Relaxed structures: Ta3Au

The amount of Sc in Ta3Au was varied, by putting it in place of one Ta atom in cells of 32, 16 and 8 atoms. In each cell the atoms and the lattice relaxed.

Sc substituting for Ta in Ta3Au (Pm-3n), 4.17% Sc, relaxed in r2SCAN (our DFT code):
{"group": "I-4m2", "cell": {"a": 10.429, "c": 10.437}, "sites": [["Au", "8i", 0, 0.2509, 0.3726], ["Au", "8i", 0, 0.2521, 0.8716], ["Sc", "2d", 0, 0.5, 0.75], ["Ta", "2a", 0, 0, 0], ["Ta", "2b", 0, 0, 0.5], ["Ta", "2c", 0, 0.5, 0.25], ["Ta", "4e", 0, 0, 0.2495], ["Ta", "4f", 0, 0.5, 0.0062], ["Ta", "16j", 0.1243, 0.249, 0.1227], ["Ta", "16j", 0.1256, 0.2473, 0.6227]]}

Sc substituting for Ta in Ta3Au (Pm-3n), 4.17% Sc, relaxed in PBEsol (our DFT code):
{"group": "I-4m2", "cell": {"a": 10.368, "c": 10.365}, "sites": [["Au", "8i", 0, 0.2479, 0.8781], ["Au", "8i", 0, 0.249, 0.377], ["Sc", "2a", 0, 0, 0], ["Ta", "2b", 0, 0, 0.5], ["Ta", "2c", 0, 0.5, 0.25], ["Ta", "2d", 0, 0.5, 0.75], ["Ta", "4e", 0, 0, 0.2547], ["Ta", "4f", 0, 0.5, 0.5006], ["Ta", "16j", 0.1244, 0.251, 0.6269], ["Ta", "16j", 0.1255, 0.2527, 0.1273]]}

Sc substituting for Ta in Ta3Au (Pm-3n), 4.17% Sc, relaxed in r2SCAN+SOC (our DFT code):
{"group": "I-4m2", "cell": {"a": 10.42, "c": 10.423}, "sites": [["Au", "8i", 0, 0.2509, 0.3728], ["Au", "8i", 0, 0.2521, 0.8717], ["Sc", "2d", 0, 0.5, 0.75], ["Ta", "2a", 0, 0, 0], ["Ta", "2b", 0, 0, 0.5], ["Ta", "2c", 0, 0.5, 0.25], ["Ta", "4e", 0, 0, 0.2496], ["Ta", "4f", 0, 0.5, 0.0054], ["Ta", "16j", 0.1243, 0.249, 0.1229], ["Ta", "16j", 0.1257, 0.2472, 0.6229]]}

Sc substituting for Ta in Ta3Au (Pm-3n), 8.33% Sc, relaxed in r2SCAN (our DFT code):
{"group": "I-42m", "cell": {"a": 7.381, "c": 10.457}, "sites": [["Au", "8i", 0.2484, 0.2484, 0.62], ["Sc", "2b", 0, 0, 0.5], ["Ta", "2a", 0, 0, 0], ["Ta", "4e", 0, 0, 0.2434], ["Ta", "16j", 0.1227, 0.3727, 0.8708]]}

Sc substituting for Ta in Ta3Au (Pm-3n), 8.33% Sc, relaxed in PBEsol (our DFT code):
{"group": "I-42m", "cell": {"a": 7.34, "c": 10.375}, "sites": [["Au", "8i", 0.2482, 0.2482, 0.8794], ["Sc", "2a", 0, 0, 0], ["Ta", "2b", 0, 0, 0.5], ["Ta", "4e", 0, 0, 0.2552], ["Ta", "16j", 0.1222, 0.3723, 0.6288]]}

Sc substituting for Ta in Ta3Au (Pm-3n), 8.33% Sc, relaxed in r2SCAN+SOC (our DFT code):
{"group": "I-42m", "cell": {"a": 7.375, "c": 10.44}, "sites": [["Au", "8i", 0.2487, 0.2487, 0.6202], ["Sc", "2b", 0, 0, 0.5], ["Ta", "2a", 0, 0, 0], ["Ta", "4e", 0, 0, 0.2444], ["Ta", "16j", 0.1227, 0.3727, 0.8711]]}

Sc substituting for Ta in Ta3Au (Pm-3n), 8.33% Sc, relaxed in HSE06 (our DFT code):
{"group": "I-42m", "cell": {"a": 7.381, "c": 10.489}, "sites": [["Au", "8i", 0.25, 0.25, 0.1192], ["Sc", "2b", 0, 0, 0.5], ["Ta", "2a", 0, 0, 0], ["Ta", "4e", 0, 0, 0.2424], ["Ta", "16j", 0.1241, 0.3733, 0.87]]}

Sc substituting for Ta in Ta3Au (Pm-3n), 16.7% Sc, relaxed in r2SCAN (our DFT code):
{"group": "P-4m2", "cell": {"a": 5.222, "c": 5.256}, "sites": [["Au", "2g", 0, 0.5, 0.2343], ["Sc", "1a", 0, 0, 0], ["Ta", "1d", 0, 0, 0.5], ["Ta", "4k", 0.2494, 0.5, 0.7355]]}

Sc substituting for Ta in Ta3Au (Pm-3n), 16.7% Sc, relaxed in PBEsol (our DFT code):
{"group": "P-4m2", "cell": {"a": 5.195, "c": 5.207}, "sites": [["Au", "2g", 0, 0.5, 0.2359], ["Sc", "1a", 0, 0, 0], ["Ta", "1d", 0, 0, 0.5], ["Ta", "4k", 0.2495, 0.5, 0.7371]]}

Sc substituting for Ta in Ta3Au (Pm-3n), 16.7% Sc, relaxed in LDA (VASP):
{"group": "P-4m2", "cell": {"a": 5.164, "c": 5.169}, "sites": [["Au", "2g", 0, 0.5, 0.2354], ["Sc", "1a", 0, 0, 0], ["Ta", "1d", 0, 0, 0.5], ["Ta", "4k", 0.2494, 0.5, 0.737]]}

Sc substituting for Ta in Ta3Au (Pm-3n), 16.7% Sc, relaxed in r2SCAN+SOC (our DFT code):
{"group": "P-4m2", "cell": {"a": 5.219, "c": 5.243}, "sites": [["Au", "2g", 0, 0.5, 0.2354], ["Sc", "1a", 0, 0, 0], ["Ta", "1d", 0, 0, 0.5], ["Ta", "4k", 0.2496, 0.5, 0.7369]]}

Sc substituting for Ta in Ta3Au (Pm-3n), 16.7% Sc, relaxed in HISS (our DFT code):
{"group": "P-4m2", "cell": {"a": 5.209, "c": 5.273}, "sites": [["Au", "2g", 0, 0.5, 0.2352], ["Sc", "1a", 0, 0, 0], ["Ta", "1d", 0, 0, 0.5], ["Ta", "4k", 0.2493, 0.5, 0.7345]]}

Sc substituting for Ta in Ta3Au (Pm-3n), 16.7% Sc, relaxed in HSE06 (our DFT code):
{"group": "P-4m2", "cell": {"a": 5.22, "c": 5.273}, "sites": [["Au", "2g", 0, 0.5, 0.2344], ["Sc", "1a", 0, 0, 0], ["Ta", "1d", 0, 0, 0.5], ["Ta", "4k", 0.2492, 0.5, 0.7342]]}
